SbGaNAs (R3m)

This crystal was derived from InGaNAs (R3m; itself made from InN by substitution) by replacing In by Sb.

Method
VASP relaxed the cell in PBEsol, with PBE PAW potentials (N, Ga_d, As, Sb), a 520 eV cutoff, Gaussian smearing of 0.1 eV.

Computing times, on virtual CPUs of a shared server
Method | k-points | One run
PBEsol (VASP) | 12×12×12 | 93 s on 1 CPU
r2SCAN+D3(BJ) (VASP) | 12×12×12 | 3.2 min on 2 CPUs
One run is the wall time to compute the 4-atom cell from scratch, at fixed geometry with those k-points, plus any analysis of its bands, orbitals and charges, which differs between methods.

An atom moved by 0.9 Å as the cell relaxed, so its bonds may not be those that it was built with. The cell's proportions changed by 35% as it relaxed. A machine-learned potential finds that this structure, once disturbed, distorts and gains at least 148 meV per atom. The density of states is a broadened average over interpolated bands, and can be 20% or more from the value at the Fermi level itself. The Fermi velocity is from interpolated bands, which at times puts it 10 to 20% too low.

Structure
data_SbGaNAs
_symmetry_space_group_name_H-M 'R3m'
_symmetry_Int_Tables_number 160
_cell_length_a 3.293
_cell_length_b 3.293
_cell_length_c 25.053
_cell_angle_alpha 90
_cell_angle_beta 90
_cell_angle_gamma 120
loop_
_atom_site_label
_atom_site_fract_x
_atom_site_fract_y
_atom_site_fract_z
N1 0 0 0.7953
Ga1 0 0 0.464
As1 0 0 0.2491
Sb1 0 0 0.9916

Stability
In PBEsol it is unstable against its elements.

Properties
Method | Formation energy (eV/atom) | Volume per atom (Å³) | Density of states at E_F (states/eV per atom) | Mean Fermi velocity (10⁵ m/s)
PBEsol | 0.150 | 19.60 | 0.43 | 5.7

It has no band gap in PBEsol, and the states at the Fermi level are mainly As p and Sb p. Local-orbital PBE in the program SIESTA disagrees on the volume per atom, giving 21.75 Å³. The machine-learned potential PET-OMat-S has no result, as it relaxes the crystal to another structure.